Relaxed structures: Ba4Ta2O9

In Ba4Ta2O9, one Ba atom in 8 (site 2 of 3) was replaced by Mg, Y or Cs. All runs used one cell of 30 atoms, in which the atoms and the lattice relaxed.

Ba4Ta2O9 (P63/m), relaxed in vdW-DF3-opt2 (Quantum ESPRESSO):
{"group": "P6_3/m", "cell": {"a": 6.104, "c": 16.491}, "sites": [["Ba", "2a", 0, 0, 0.25], ["Ba", "2b", 0, 0, 0], ["Ba", "4f", "1/3", "2/3", 0.133], ["O", "6h", 0.0447, 0.5723, 0.75], ["O", "12i", 0.107, 0.3546, 0.608], ["Ta", "4f", "1/3", "2/3", 0.6595]]}

Ba4Ta2O9 (P63/m), relaxed in r2SCAN+D3(BJ) (our DFT code):
{"group": "P6_3/m", "cell": {"a": 6.077, "c": 16.442}, "sites": [["Ba", "2a", 0, 0, 0.25], ["Ba", "2b", 0, 0, 0], ["Ba", "4f", "1/3", "2/3", 0.1327], ["O", "6h", 0.0452, 0.5714, 0.75], ["O", "12i", 0.1087, 0.3555, 0.608], ["Ta", "4f", "1/3", "2/3", 0.6594]]}

Mg substituting for Ba (site 2 of 3) in Ba4Ta2O9 (P63/m), 1 in 8, relaxed in r2SCAN (our DFT code):
{"group": "P-3", "cell": {"a": 5.964, "c": 15.617}, "sites": [["Ba", "1b", 0, 0, 0.5], ["Ba", "2c", 0, 0, 0.2293], ["Ba", "2d", "1/3", "2/3", 0.0873], ["Ba", "2d", "1/3", "2/3", 0.3492], ["Mg", "1a", 0, 0, 0], ["O", "6g", 0.0394, 0.5485, 0.772], ["O", "6g", 0.1187, 0.3475, 0.6208], ["O", "6g", 0.1512, 0.3432, 0.9237], ["Ta", "2d", "1/3", "2/3", 0.6747], ["Ta", "2d", "1/3", "2/3", 0.8643]]}

Mg substituting for Ba (site 2 of 3) in Ba4Ta2O9 (P63/m), 1 in 8, relaxed in PBEsol (our DFT code):
{"group": "P-3", "cell": {"a": 5.929, "c": 15.516}, "sites": [["Ba", "1b", 0, 0, 0.5], ["Ba", "2c", 0, 0, 0.2296], ["Ba", "2d", "1/3", "2/3", 0.0874], ["Ba", "2d", "1/3", "2/3", 0.3481], ["Mg", "1a", 0, 0, 0], ["O", "6g", 0.0381, 0.5542, 0.7718], ["O", "6g", 0.1117, 0.3461, 0.6202], ["O", "6g", 0.1427, 0.342, 0.9237], ["Ta", "2d", "1/3", "2/3", 0.6742], ["Ta", "2d", "1/3", "2/3", 0.8641]]}

Mg substituting for Ba (site 2 of 3) in Ba4Ta2O9 (P63/m), 1 in 8, relaxed in r2SCAN+D3(BJ) (our DFT code):
{"group": "P-3", "cell": {"a": 5.942, "c": 15.557}, "sites": [["Ba", "1b", 0, 0, 0.5], ["Ba", "2c", 0, 0, 0.2294], ["Ba", "2d", "1/3", "2/3", 0.0876], ["Ba", "2d", "1/3", "2/3", 0.3504], ["Mg", "1a", 0, 0, 0], ["O", "6g", 0.0382, 0.5469, 0.7719], ["O", "6g", 0.119, 0.3466, 0.6204], ["O", "6g", 0.1515, 0.3423, 0.9238], ["Ta", "2d", "1/3", "2/3", 0.6746], ["Ta", "2d", "1/3", "2/3", 0.8644]]}

Y substituting for Ba (site 2 of 3) in Ba4Ta2O9 (P63/m), 1 in 8, relaxed in r2SCAN (our DFT code):
{"group": "P-3", "cell": {"a": 6.063, "c": 15.622}, "sites": [["Ba", "1b", 0, 0, 0.5], ["Ba", "2c", 0, 0, 0.2394], ["Ba", "2d", "1/3", "2/3", 0.0932], ["Ba", "2d", "1/3", "2/3", 0.3527], ["O", "6g", 0.0373, 0.5586, 0.7685], ["O", "6g", 0.1162, 0.3518, 0.6183], ["O", "6g", 0.1343, 0.3503, 0.9193], ["Ta", "2d", "1/3", "2/3", 0.6723], ["Ta", "2d", "1/3", "2/3", 0.8566], ["Y", "1a", 0, 0, 0]]}

Y substituting for Ba (site 2 of 3) in Ba4Ta2O9 (P63/m), 1 in 8, relaxed in PBEsol (our DFT code):
{"group": "P-3", "cell": {"a": 6.024, "c": 15.515}, "sites": [["Ba", "1b", 0, 0, 0.5], ["Ba", "2c", 0, 0, 0.2398], ["Ba", "2d", "1/3", "2/3", 0.0935], ["Ba", "2d", "1/3", "2/3", 0.3515], ["O", "6g", 0.0358, 0.5628, 0.7684], ["O", "6g", 0.1103, 0.35, 0.618], ["O", "6g", 0.127, 0.3495, 0.9195], ["Ta", "2d", "1/3", "2/3", 0.6721], ["Ta", "2d", "1/3", "2/3", 0.8566], ["Y", "1a", 0, 0, 0]]}

Y substituting for Ba (site 2 of 3) in Ba4Ta2O9 (P63/m), 1 in 8, relaxed in vdW-DF3-opt2 (Quantum ESPRESSO):
{"group": "P-3", "cell": {"a": 6.068, "c": 15.599}, "sites": [["Ba", "1b", 0, 0, 0.5], ["Ba", "2c", 0, 0, 0.2391], ["Ba", "2d", "1/3", "2/3", 0.0931], ["Ba", "2d", "1/3", "2/3", 0.354], ["O", "6g", 0.0354, 0.5586, 0.7684], ["O", "6g", 0.114, 0.3502, 0.6178], ["O", "6g", 0.132, 0.3492, 0.9196], ["Ta", "2d", "1/3", "2/3", 0.6722], ["Ta", "2d", "1/3", "2/3", 0.8564], ["Y", "1a", 0, 0, 0]]}

Y substituting for Ba (site 2 of 3) in Ba4Ta2O9 (P63/m), 1 in 8, relaxed in r2SCAN+D3(BJ) (our DFT code):
{"group": "P-3", "cell": {"a": 6.045, "c": 15.551}, "sites": [["Ba", "1b", 0, 0, 0.5], ["Ba", "2c", 0, 0, 0.2394], ["Ba", "2d", "1/3", "2/3", 0.0934], ["Ba", "2d", "1/3", "2/3", 0.3542], ["O", "6g", 0.0362, 0.5578, 0.7682], ["O", "6g", 0.1159, 0.3512, 0.6177], ["O", "6g", 0.1334, 0.35, 0.9192], ["Ta", "2d", "1/3", "2/3", 0.6719], ["Ta", "2d", "1/3", "2/3", 0.8564], ["Y", "1a", 0, 0, 0]]}

Cs substituting for Ba (site 2 of 3) in Ba4Ta2O9 (P63/m), 1 in 8, spin-polarized, relaxed in r2SCAN (our DFT code):
{"group": "P-3", "cell": {"a": 6.102, "c": 17.459}, "sites": [["Ba", "1b", 0, 0, 0.5], ["Ba", "2c", 0, 0, 0.2539], ["Ba", "2d", "1/3", "2/3", 0.1495], ["Ba", "2d", "1/3", "2/3", 0.3744], ["Cs", "1a", 0, 0, 0], ["O", "6g", 0.0476, 0.5732, 0.735], ["O", "6g", 0.1065, 0.355, 0.8678], ["O", "6g", 0.1071, 0.3584, 0.6009], ["Ta", "2d", "1/3", "2/3", 0.6491], ["Ta", "2d", "1/3", "2/3", 0.8228]]}

Cs substituting for Ba (site 2 of 3) in Ba4Ta2O9 (P63/m), 1 in 8, spin-polarized, relaxed in PBEsol (our DFT code):
{"group": "P-3", "cell": {"a": 6.056, "c": 17.323}, "sites": [["Ba", "1b", 0, 0, 0.5], ["Ba", "2c", 0, 0, 0.2531], ["Ba", "2d", "1/3", "2/3", 0.1503], ["Ba", "2d", "1/3", "2/3", 0.3728], ["Cs", "1a", 0, 0, 0], ["O", "6g", 0.046, 0.576, 0.7355], ["O", "6g", 0.1014, 0.3531, 0.8686], ["O", "6g", 0.1019, 0.3567, 0.6008], ["Ta", "2d", "1/3", "2/3", 0.6493], ["Ta", "2d", "1/3", "2/3", 0.8233]]}

Cs substituting for Ba (site 2 of 3) in Ba4Ta2O9 (P63/m), 1 in 8, spin-polarized, relaxed in r2SCAN+D3(BJ) (our DFT code):
{"group": "P-3", "cell": {"a": 6.08, "c": 17.337}, "sites": [["Ba", "1b", 0, 0, 0.5], ["Ba", "2c", 0, 0, 0.2539], ["Ba", "2d", "1/3", "2/3", 0.1478], ["Ba", "2d", "1/3", "2/3", 0.375], ["Cs", "1a", 0, 0, 0], ["O", "6g", 0.0463, 0.5716, 0.7356], ["O", "6g", 0.107, 0.3539, 0.8691], ["O", "6g", 0.1072, 0.3574, 0.6009], ["Ta", "2d", "1/3", "2/3", 0.6495], ["Ta", "2d", "1/3", "2/3", 0.8238]]}
